Relaxed structures: PdCuAsO

Biaxial strain was applied to PdCuAsO in the (001) plane. Positive strain is tensile. Indices refer to the conventional cell of the ordered crystal (P4/nmm). The atoms and the rest of the lattice relaxed, so that the only stress is the imposed one.

PdCuAsO (P4/nmm), relaxed in PBEsol (Quantum ESPRESSO):
{"group": "P4/nmm", "origin": 2, "cell": {"a": 3.886, "c": 8.615}, "sites": [["As", "2c", 0.25, 0.25, 0.8226], ["Cu", "2c", 0.25, 0.25, 0.5406], ["O", "2b", 0.25, 0.75, 0.5], ["Pd", "2a", 0.25, 0.75, 0]]}

PdCuAsO (P4/nmm), -0.75% biaxial strain in the (001) plane, relaxed in r2SCAN (VASP):
{"group": "P4/nmm", "origin": 2, "cell": {"a": 3.888, "c": 8.68}, "sites": [["As", "2c", 0.25, 0.25, 0.8241], ["Cu", "2c", 0.25, 0.25, 0.5379], ["O", "2b", 0.25, 0.75, 0.5], ["Pd", "2a", 0.25, 0.75, 0]]}

PdCuAsO (P4/nmm), -0.75% biaxial strain in the (001) plane, relaxed in PBEsol (Quantum ESPRESSO):
{"group": "P4/nmm", "origin": 2, "cell": {"a": 3.856, "c": 8.7}, "sites": [["As", "2c", 0.25, 0.25, 0.822], ["Cu", "2c", 0.25, 0.25, 0.5436], ["O", "2b", 0.25, 0.75, 0.5], ["Pd", "2a", 0.25, 0.75, 0]]}

PdCuAsO (P4/nmm), +0.75% biaxial strain in the (001) plane, relaxed in r2SCAN (VASP):
{"group": "P4/nmm", "origin": 2, "cell": {"a": 3.947, "c": 8.528}, "sites": [["As", "2c", 0.25, 0.25, 0.8256], ["Cu", "2c", 0.25, 0.25, 0.5314], ["O", "2b", 0.25, 0.75, 0.5], ["Pd", "2a", 0.25, 0.75, 0]]}

PdCuAsO (P4/nmm), +0.75% biaxial strain in the (001) plane, relaxed in PBEsol (Quantum ESPRESSO):
{"group": "P4/nmm", "origin": 2, "cell": {"a": 3.915, "c": 8.539}, "sites": [["As", "2c", 0.25, 0.25, 0.8232], ["Cu", "2c", 0.25, 0.25, 0.5378], ["O", "2b", 0.25, 0.75, 0.5], ["Pd", "2a", 0.25, 0.75, 0]]}

PdCuAsO (P4/nmm), +1.5% biaxial strain in the (001) plane, relaxed in r2SCAN (VASP):
{"group": "P4/nmm", "origin": 2, "cell": {"a": 3.976, "c": 8.46}, "sites": [["As", "2c", 0.25, 0.25, 0.8263], ["Cu", "2c", 0.25, 0.25, 0.5287], ["O", "2b", 0.25, 0.75, 0.5], ["Pd", "2a", 0.25, 0.75, 0]]}

PdCuAsO (P4/nmm), +1.5% biaxial strain in the (001) plane, relaxed in PBEsol (Quantum ESPRESSO):
{"group": "P4/nmm", "origin": 2, "cell": {"a": 3.944, "c": 8.461}, "sites": [["As", "2c", 0.25, 0.25, 0.8238], ["Cu", "2c", 0.25, 0.25, 0.535], ["O", "2b", 0.25, 0.75, 0.5], ["Pd", "2a", 0.25, 0.75, 0]]}

PdCuAsO (P4/nmm), +1.5% biaxial strain in the (001) plane, other dimensions held, relaxed in r2SCAN (VASP):
{"group": "P4/nmm", "origin": 2, "cell": {"a": 3.976, "c": 8.604}, "sites": [["As", "2c", 0.25, 0.25, 0.8283], ["Cu", "2c", 0.25, 0.25, 0.5306], ["O", "2b", 0.25, 0.75, 0.5], ["Pd", "2a", 0.25, 0.75, 0]]}

PdCuAsO (P4/nmm), +1.5% biaxial strain in the (001) plane, other dimensions held, relaxed in PBEsol (Quantum ESPRESSO):
{"group": "P4/nmm", "origin": 2, "cell": {"a": 3.944, "c": 8.618}, "sites": [["As", "2c", 0.25, 0.25, 0.8257], ["Cu", "2c", 0.25, 0.25, 0.5379], ["O", "2b", 0.25, 0.75, 0.5], ["Pd", "2a", 0.25, 0.75, 0]]}
